Relaxed structures: Ca3Rh4Sn13

In Ca3Rh4Sn13, one Sn atom in 26 (12-fold site) was replaced by Al or Pb. All runs used one cell of 40 atoms, in which the atoms and the lattice relaxed.

Ca3Rh4Sn13 (Pm-3n), relaxed in r2SCAN (VASP):
{"group": "Pm-3n", "cell": {"a": 9.757}, "sites": [["Ca", "6d", 0, 0.25, 0.5], ["Rh", "8e", 0.25, 0.25, 0.25], ["Sn", "2a", 0, 0, 0], ["Sn", "24k", 0, 0.3044, 0.1537]]}

Ca3Rh4Sn13 (Pm-3n), relaxed in LDA (VASP):
{"group": "Pm-3n", "cell": {"a": 9.595}, "sites": [["Ca", "6d", 0, 0.25, 0.5], ["Rh", "8e", 0.25, 0.25, 0.25], ["Sn", "2a", 0, 0, 0], ["Sn", "24k", 0, 0.3058, 0.1534]]}

Al substituting for Sn (12-fold site) in Ca3Rh4Sn13 (Pm-3n), 1 in 26, relaxed in r2SCAN (VASP):
{"group": "Pm-3", "cell": {"a": 9.745}, "sites": [["Al", "1a", 0, 0, 0], ["Ca", "6g", 0, 0.2504, 0.5], ["Rh", "8i", 0.25, 0.25, 0.25], ["Sn", "1b", 0.5, 0.5, 0.5], ["Sn", "12j", 0, 0.3012, 0.153], ["Sn", "12k", 0.195, 0.5, 0.3461]]}

Al substituting for Sn (12-fold site) in Ca3Rh4Sn13 (Pm-3n), 1 in 26, relaxed in LDA (VASP):
{"group": "Pm-3", "cell": {"a": 9.583}, "sites": [["Al", "1a", 0, 0, 0], ["Ca", "6g", 0, 0.2503, 0.5], ["Rh", "8i", 0.25, 0.25, 0.25], ["Sn", "1b", 0.5, 0.5, 0.5], ["Sn", "12j", 0, 0.3033, 0.1529], ["Sn", "12k", 0.1937, 0.5, 0.3464]]}

Pb substituting for Sn (12-fold site) in Ca3Rh4Sn13 (Pm-3n), 1 in 26, relaxed in r2SCAN (VASP):
{"group": "Pm-3", "cell": {"a": 9.762}, "sites": [["Ca", "6g", 0, 0.2489, 0.5], ["Pb", "1a", 0, 0, 0], ["Rh", "8i", 0.2495, 0.2495, 0.2495], ["Sn", "1b", 0.5, 0.5, 0.5], ["Sn", "12j", 0, 0.3113, 0.1552], ["Sn", "12k", 0.1975, 0.5, 0.3464]]}

Pb substituting for Sn (12-fold site) in Ca3Rh4Sn13 (Pm-3n), 1 in 26, relaxed in LDA (VASP):
{"group": "Pm-3", "cell": {"a": 9.601}, "sites": [["Ca", "6g", 0, 0.2489, 0.5], ["Pb", "1a", 0, 0, 0], ["Rh", "8i", 0.2496, 0.2496, 0.2496], ["Sn", "1b", 0.5, 0.5, 0.5], ["Sn", "12j", 0, 0.3109, 0.1545], ["Sn", "12k", 0.1967, 0.5, 0.347]]}
